Crystal record: LiBa2CuSb2 (P-6m2)

The starting structure is a calculated one from the Open Quantum Materials Database.

The geometry is from r2SCAN (VASP, 520 eV cutoff) under symmetry constraints. Single-point runs followed with the hybrid HSE06 (VASP).

Computing times, on virtual CPUs of a shared Intel Xeon server
Method | k-points | One run
r2SCAN (VASP) | 7×7×3 | not given
rSCAN (GPAW) | 7×7×3 | 5.8 min on 2 CPUs
MVS (VASP) | 7×7×3 | not given
HSE12s (VASP) | 4×4×2 | not given
HSE06 (VASP) | 4×4×2 | not given
One run is the wall time to compute the 6-atom cell from scratch, at fixed geometry with those k-points, plus any analysis of its bands, orbitals and charges, which differs between methods. Semilocal runs correct the energies, forces and stresses of HSE06 (VASP) for a coarse k-mesh, and a single run's time leaves them out.

Spin-orbit coupling is left out of the properties listed below, though the crystal holds Sb. For the thermal conductivity, force constants were fitted to randomly displaced supercells, with k-meshes of their own, for the phonons' Boltzmann equation with three-phonon, four-phonon and isotope scattering. The crystal is perfect, ordered and at its 0 K volume, and conduction and scattering by electrons are left out. With r2SCAN or PBEsol, half of about 90 measured crystals came within a fifth and nine in ten within a factor of 2, not counting the softest and most anharmonic, for which no value is given. Where no program gave Born charges under r2SCAN, PBEsol's were used, which in eleven tests changed a value by up to 4%. A learned potential lacks long-range dipole forces, and is typically 10 to 25% from DFT. The HSE06 k-mesh is coarse, which can put its gap about 0.05 eV off.

The crystal is hexagonal (P-6m2). Its primitive cell in fractional coordinates:
a, b, c = 4.735, 4.735, 9.41 Å; α, β, γ = 90°, 90°, 120°
Li 0 0 0
Cu 0.6667 0.3333 0.5
Sb 0 0 0.5
Sb 0.6667 0.3333 0
Ba 0.3333 0.6667 0.252
Ba 0.3333 0.6667 0.748

At 0 K, PBEsol in the program VASP finds no imaginary vibration at the zone centre.

Method | Band gap (eV) | Formation energy (eV/atom) | Volume per atom (Å³) | Mean lattice thermal conductivity at 300 K (W/(m K))
r2SCAN | 0.58 | −0.979 | 30.46 | 2.38
HSE06 | 0.85 | n/a | n/a | n/a

In r2SCAN the gap is indirect; the valence edge is mainly Sb p and Cu d; the conduction edge is mainly Ba d and Cu d. In GPAW, PBEsol gives a mean lattice thermal conductivity at 300 K of 2.13 W/(m K) (while in VASP it gives 2.38 W/(m K)). Local-orbital LDA in the program PySCF disagrees on the band gap, giving 0.19 eV. LDA in the program GPAW disagrees on the band gap, giving 0.25 eV.